Relaxed structures: ZnO

A uniaxial stress strained ZnO along [0001]. Positive strain is tensile. The atoms and the rest of the lattice relaxed, so that the only stress is the imposed one.

ZnO (P63mc), relaxed in PBEsol+D3 (SIESTA):
{"group": "P6_3mc", "cell": {"a": 3.232, "c": 5.154}, "sites": [["O", "2b", "1/3", "2/3", 0.3812], ["Zn", "2b", "1/3", "2/3", 0.9991]]}

ZnO (P63mc), -2% uniaxial strain along [0001], relaxed in PBEsol (VASP):
{"group": "P6_3mc", "cell": {"a": 3.26, "c": 5.121}, "sites": [["O", "2b", "1/3", "2/3", 0.3833], ["Zn", "2b", "1/3", "2/3", 0.997]]}

ZnO (P63mc), -2% uniaxial strain along [0001], relaxed in LDA+U (Quantum ESPRESSO) (doubtful):
{"group": "P6_3mc", "cell": {"a": 3.224, "c": 5.061}, "sites": [["O", "2b", "1/3", "2/3", 0.3835], ["Zn", "2b", "1/3", "2/3", 0.9968]]}

ZnO (P63mc), -2% uniaxial strain along [0001], relaxed in PBEsol+D3 (SIESTA):
{"group": "P6_3mc", "cell": {"a": 3.252, "c": 5.051}, "sites": [["O", "2b", "1/3", "2/3", 0.385], ["Zn", "2b", "1/3", "2/3", 0.9954]]}

ZnO (P63mc), -1% uniaxial strain along [0001], relaxed in PBEsol (VASP):
{"group": "P6_3mc", "cell": {"a": 3.249, "c": 5.173}, "sites": [["O", "2b", "1/3", "2/3", 0.3814], ["Zn", "2b", "1/3", "2/3", 0.9989]]}

ZnO (P63mc), -1% uniaxial strain along [0001], relaxed in LDA+U (Quantum ESPRESSO) (doubtful):
{"group": "P6_3mc", "cell": {"a": 3.213, "c": 5.112}, "sites": [["O", "2b", "1/3", "2/3", 0.3816], ["Zn", "2b", "1/3", "2/3", 0.9987]]}

ZnO (P63mc), -1% uniaxial strain along [0001], relaxed in PBEsol+D3 (SIESTA):
{"group": "P6_3mc", "cell": {"a": 3.242, "c": 5.103}, "sites": [["O", "2b", "1/3", "2/3", 0.3831], ["Zn", "2b", "1/3", "2/3", 0.9973]]}

ZnO (P63mc), +1% uniaxial strain along [0001], relaxed in PBEsol (VASP):
{"group": "P6_3mc", "cell": {"a": 3.227, "c": 5.277}, "sites": [["O", "2b", "1/3", "2/3", 0.3779], ["Zn", "2b", "1/3", "2/3", 0.0024]]}

ZnO (P63mc), +1% uniaxial strain along [0001], relaxed in LDA+U (Quantum ESPRESSO) (doubtful):
{"group": "P6_3mc", "cell": {"a": 3.191, "c": 5.216}, "sites": [["O", "2b", "1/3", "2/3", 0.378], ["Zn", "2b", "1/3", "2/3", 0.0023]]}

ZnO (P63mc), +1% uniaxial strain along [0001], relaxed in PBEsol+D3 (SIESTA):
{"group": "P6_3mc", "cell": {"a": 3.221, "c": 5.206}, "sites": [["O", "2b", "1/3", "2/3", 0.3795], ["Zn", "2b", "1/3", "2/3", 0.0008]]}

ZnO (P63mc), +2% uniaxial strain along [0001], relaxed in PBEsol (VASP):
{"group": "P6_3mc", "cell": {"a": 3.216, "c": 5.33}, "sites": [["O", "2b", "1/3", "2/3", 0.3764], ["Zn", "2b", "1/3", "2/3", 0.0039]]}

ZnO (P63mc), +2% uniaxial strain along [0001], relaxed in LDA+U (Quantum ESPRESSO) (doubtful):
{"group": "P6_3mc", "cell": {"a": 3.18, "c": 5.267}, "sites": [["O", "2b", "1/3", "2/3", 0.3764], ["Zn", "2b", "1/3", "2/3", 0.0039]]}

ZnO (P63mc), +2% uniaxial strain along [0001], relaxed in PBEsol+D3 (SIESTA):
{"group": "P6_3mc", "cell": {"a": 3.21, "c": 5.257}, "sites": [["O", "2b", "1/3", "2/3", 0.3778], ["Zn", "2b", "1/3", "2/3", 0.0025]]}

ZnO (P63mc), +2% uniaxial strain along [0001], other dimensions held, relaxed in PBEsol (VASP):
{"group": "P6_3mc", "cell": {"a": 3.237, "c": 5.33}, "sites": [["O", "2b", "1/3", "2/3", 0.3773], ["Zn", "2b", "1/3", "2/3", 0.0031]]}

ZnO (P63mc), +2% uniaxial strain along [0001], other dimensions held, relaxed in LDA+U (Quantum ESPRESSO) (doubtful):
{"group": "P6_3mc", "cell": {"a": 3.202, "c": 5.267}, "sites": [["O", "2b", "1/3", "2/3", 0.3774], ["Zn", "2b", "1/3", "2/3", 0.003]]}

ZnO (P63mc), +2% uniaxial strain along [0001], other dimensions held, relaxed in PBEsol+D3 (SIESTA):
{"group": "P6_3mc", "cell": {"a": 3.232, "c": 5.257}, "sites": [["O", "2b", "1/3", "2/3", 0.3786], ["Zn", "2b", "1/3", "2/3", 0.0017]]}
